AgMnAuAsTe4 (I-4)

This crystal was built from AgCu2AsTe4 (I-42m) by replacing Cu by Li, then replacing 50% of the Li by Mn in an ordered pattern, then replacing Li by Au.

Method
We optimised the atoms and lattice with plane-wave r2SCAN in VASP, keeping the symmetry. For comparison we relaxed it with PBEsol (Quantum ESPRESSO) and the machine-learned potential PET-OMat-S.

Computing times, on virtual CPUs of a shared Intel Xeon server
Method | k-points | One run
r2SCAN (VASP) | 8×8×8 | not given
r2SCAN (GPAW) | 8×8×8 | 11 min on 8 CPUs
PBEsol (Quantum ESPRESSO) | 8×8×8 | not given
LAK (VASP) | 8×8×8 | not given
HSE06 (VASP) | 5×5×5 | not given
PET-OMat-S | n/a | under 1 s on 1 CPU
PBEsol+DMFT (w2dynamics) | 6×6×6 | not given
One run is the wall time to compute the 8-atom cell from scratch, at fixed geometry with those k-points, plus any analysis of its bands, orbitals and charges, which differs between methods. DMFT's k-points and times are for primitive cells, which can have fewer atoms, and one run covers its bands and all the iterations of its loop.

r2SCAN tends to overstate a metal's moments. The formation energy's elemental references include antiferromagnetic fcc Mn. The density of states is a broadened average over interpolated bands, and can be 20% or more from the value at the Fermi level itself. The spins were started parallel, and another order may lie lower.

Properties
Property | r2SCAN | PBEsol | PET-OMat-S
Formation energy (eV/atom) | −0.108 | 0.094 | −0.023
Spin moment per atom (μB) | 0.50 | 0.50 | n/a
Volume per atom (Å³) | 31.44 | 30.26 | 31.86
Bulk modulus (GPa) | n/a | n/a | 40
Density of states at E_F (states/eV per atom) | 0.23 | 0.25 | n/a

It has no band gap in r2SCAN. Local-orbital PBEsol in the program SIESTA disagrees on the formation energy, giving 0.233 eV/atom. Dynamical mean-field theory (PBEsol+DMFT in w2dynamics; U = 6 eV and J = 0.76 eV on Mn d; a static U of 2 eV on As p and 2 eV on Te p) describes the paramagnet at 600 K. Such results depend on U and J, and some true Mott insulators stay metals. The paramagnet is a metal whose carriers scatter off the localised d electrons of Mn, so no mass enhancement is given. It has unscreened d moments of up to 4.7 μB.

Stability
At 0 K, PET-OMat-S finds no imaginary vibration in a supercell of 64 atoms.

Structure
{"space_group": "I-4 (No. 82)", "abc_angstrom": [6.358, 6.358, 12.446], "angles": [90, 90, 90], "sites": [["Mn", "2d", 0.5, 0, 0.25], ["Au", "2c", 0, 0.5, 0.25], ["As", "2b", 0, 0, 0.5], ["Ag", "2a", 0, 0, 0], ["Te", "8g", 0.2547, 0.2505, 0.1291]]}